Relaxed structures: TiRu2Al

In TiRu2Al, every Al atom was replaced by Cu, Ga or Ta. Each began in the structure of TiRu2Al, and the atoms and the lattice relaxed within its symmetry.

TiRu2Cu (P4/mmm), relaxed in PBE (GPAW):
{"group": "P4/mmm", "cell": {"a": 4.152, "c": 3.184}, "sites": [["Cu", "1c", 0.5, 0.5, 0], ["Ru", "2e", 0, 0.5, 0.5], ["Ti", "1a", 0, 0, 0]]}

TiRu2Ga (P4/mmm), relaxed in PBE (GPAW):
{"group": "P4/mmm", "cell": {"a": 4.269, "c": 3.109}, "sites": [["Ga", "1c", 0.5, 0.5, 0], ["Ru", "2e", 0, 0.5, 0.5], ["Ti", "1a", 0, 0, 0]]}

TiRu2Ta (P4/mmm), relaxed in PBEsol (our DFT code):
{"group": "P4/mmm", "cell": {"a": 4.369, "c": 3.109}, "sites": [["Ru", "2e", 0, 0.5, 0.5], ["Ta", "1c", 0.5, 0.5, 0], ["Ti", "1a", 0, 0, 0]]}

TiRu2Ta (P4/mmm), relaxed in PBE (GPAW):
{"group": "P4/mmm", "cell": {"a": 4.42, "c": 3.14}, "sites": [["Ru", "2e", 0, 0.5, 0.5], ["Ta", "1c", 0.5, 0.5, 0], ["Ti", "1a", 0, 0, 0]]}

TiRu2Ga (P4/mmm), held on the lattice of TiRu2Al, relaxed in PBEsol (our DFT code):
{"group": "P4/mmm", "cell": {"a": 4.234, "c": 3.039}, "sites": [["Ga", "1c", 0.5, 0.5, 0], ["Ru", "2e", 0, 0.5, 0.5], ["Ti", "1a", 0, 0, 0]]}

TiRu2Ga (P4/mmm), held on the lattice of TiRu2Al, relaxed in PBE (GPAW):
{"group": "P4/mmm", "cell": {"a": 4.28, "c": 3.074}, "sites": [["Ga", "1c", 0.5, 0.5, 0], ["Ru", "2e", 0, 0.5, 0.5], ["Ti", "1a", 0, 0, 0]]}
